Crystal record: ErNi9P5 (P63/mmc)

The starting structure is that of BaNi9P5 (P63/mmc), with Ba replaced by Er.

Method
VASP relaxed the atoms and the lattice in PBE, with PBE PAW potentials (P, Ni_pv, Er_3), a 520 eV cutoff, Gaussian smearing of 0.1 eV and 5×5×3 k-points along the computed cell's own vectors. The spins are collinear and spin–orbit coupling is left out, so no moment has an orbital part. An atom's moment is the part within a sphere round it, so the atoms' moments needn't add up to the cell's.

Computing times, on virtual CPUs of a shared server
Method | k-points | Work | Runs | Total CPU time
PBE (VASP) | 5×5×3 | 1 cell of 30 atoms, relaxed | 3 | 2.8 h
A total includes any relaxation, mostly from another method's geometry, and further runs for band edges, spin states, other properties or references, whose cells and meshes can differ.

The 4f electrons of Er are frozen in the core, as in Er³⁺, so no computed moment includes theirs. By Hund's rules the free ion has 9 μB, from spin and orbit together, and a crystal's field can lower that. The PBE formation energy is against the pure elements, each relaxed by the same method, and has no fitted corrections. In a test on known compounds, such values lay typically 0.05 eV per atom from measured enthalpies, and over 0.18 in one case of ten. It doesn't show whether the crystal is stable against other compounds.

Structure
The crystal is hexagonal (P63/mmc). Its 30-atom cell in extended XYZ format, in Å:
30
Lattice="6.4768 0 0 -3.2384 5.6091 0 0 0 10.5823" pbc="T T T"
P 1.666 0.962 2.646
P 0 1.924 7.937
P 3.238 3.685 2.646
P 1.572 4.647 7.937
P 3.238 1.87 9.923
P 0 3.739 4.632
P 0 3.739 0.659
P 3.238 1.87 5.95
P -1.572 4.647 7.937
P 4.811 0.962 2.646
Ni 4.509 2.603 4.163
Ni 1.271 3.006 6.419
Ni -1.271 3.006 6.419
Ni 1.968 2.603 1.128
Ni 1.961 1.132 7.937
Ni 0 2.265 2.646
Ni -1.277 4.477 2.646
Ni 4.516 1.132 7.937
Ni 3.238 3.344 7.937
Ni 1.277 4.477 2.646
Ni 4.509 2.603 1.128
Ni 0 5.207 9.454
Ni 1.271 3.006 9.454
Ni 1.968 2.603 4.163
Ni 3.238 0.402 4.163
Ni -1.271 3.006 9.454
Ni 0 5.207 6.419
Ni 3.238 0.402 1.128
Er 0 0 0
Er 0 0 5.291

Spin moments in μB, without the 4f electrons of Er, in the same order of atoms:
PBE: 0.00 0.00 0.00 0.00 0.00 0.00 0.00 0.00 0.00 0.00 0.00 0.00 0.00 0.00 0.00 0.00 0.00 0.00 0.00 0.00 0.00 0.00 0.00 0.00 0.00 0.00 0.00 0.00 0.00 0.00

Results
Property | Method and value
Net spin moment of the 30-atom cell, without the 4f electrons of Er | PBE gives 0.00 μB
Formation energy | PBE gives −0.625 eV/atom
Volume | PBE gives 12.81 Å³ per atom

In PBE the state given has no atom with a moment of 0.1 μB or more, and no gap or one of under 0.1 eV. Its spins started with sizes of 1.5 μB on Ni. The crystal was relaxed from a start with parallel spins. No antiparallel start was tried, and one might keep its moments. The relaxation kept the symmetry of the atoms and their starting spins. Any distortions of under 0.02 Å were then averaged out.